Computed properties of LiGeNO (R3m)

The starting structure is a calculated one from the Alexandria database (agm005191064).

Structure relaxed by r2SCAN in the program VASP. Also run on that structure: the hybrid HSE06 (VASP). Relaxed separately: PBEsol (Quantum ESPRESSO).

Computing times, on virtual CPUs of a shared Intel Xeon server
Method | k-points | One run
r2SCAN (VASP) | 11×11×11 | not given
PBEsol (Quantum ESPRESSO) | 11×11×11 | 1.9 min on 1 CPU
rSCAN (GPAW) | 11×11×11 | not given
SCAN+rVV10 (VASP) | 11×11×11 | not given
B1WC (VASP) | 6×6×6 | not given
HSE06 (VASP) | 6×6×6 | not given
RPA@r2SCAN (VASP) | n/a | not given
HSE06+BSE (VASP) | 9×9×9 | not given
One run is the wall time to compute the 4-atom cell from scratch, at fixed geometry with those k-points, plus any analysis of its bands, orbitals and charges, which differs between methods. The time of a method with +BSE in its name includes its semilocal bands and screening, but not the run whose gap it borrows. The RPA's time for a cell covers about twenty starts of its program, on the primitive cell and several k-meshes, which count as one run.

A mobility here is the drift mobility that phonons alone allow, with no impurities, defects or alloy disorder; a Hall mobility can be 0.6 to 2 times that. It is from the Boltzmann equation at the r2SCAN geometry, with bands fitted to a separate HSE06 run and spin–orbit coupling added. The phonons and couplings are PBEsol's, as the program for them takes no meta-GGA. The phonons are adjusted to match the speeds of sound and zone-centre vibrations of r2SCAN (VASP), and PBEsol's permittivity is lowered by a rule tuned to measured ones. In tests with r2SCAN the mobility was 0.7 to 1.2 times the highest measured one for the purest crystals (Si, Ge, GaAs and InP). Across 33 crystals this ratio was typically 1.3, as it was with PBEsol, and between 0.8 and 5 in four cases out of five. A change of under about 10% can be numerical.

The crystal is trigonal (R3m). Its primitive cell in extended XYZ format, in Å:
4
Lattice="-3.0676 0 0 1.5338 -2.6566 0 1.5338 0.8855 5.2413" pbc="T T T"
Li 0 -1.771 5.236
N 0 0 2.121
O 1.534 -0.886 4.52
Ge 1.534 -0.886 2.791

Property | r2SCAN | HSE06 | PBEsol
Band gap (eV) | 2.95 | 4.12 | 2.41
Formation energy (eV/atom) | −1.303 | n/a | −1.219
Volume per atom (Å³) | 10.68 | n/a | 10.73
Electron mobility at 300 K (mean over directions), in cm²/(V s) | 324 | n/a | n/a

In r2SCAN the gap is direct; the valence edge is mainly O p; the conduction edge is mainly N s and Ge s. Excitons were added by the Bethe-Salpeter equation (HSE06+BSE, in VASP), on r2SCAN bands moved rigidly to the gap of HSE06. The equation's k-mesh and limited bands can put its refractive index 5% off, or 10% near the absorption edge. HSE06's gap is often 1 to 3 eV too narrow in a wide-gap crystal, and about 1 eV in a thin film, which puts the excitons too low by as much, and an index up to 15% too high. In HSE06+BSE, the mean refractive index at 589 nm is 2.08.

At 0 K, r2SCAN finds no imaginary vibration at the zone centre. The RPA's numerical error is about 5 meV per atom in a crystal with a clear gap and 15 in one without, or at times three times that, so it doesn't resolve smaller differences. In RPA@r2SCAN (VASP), at the r2SCAN geometry, this crystal's formation energy from the elements is −1.279 eV/atom.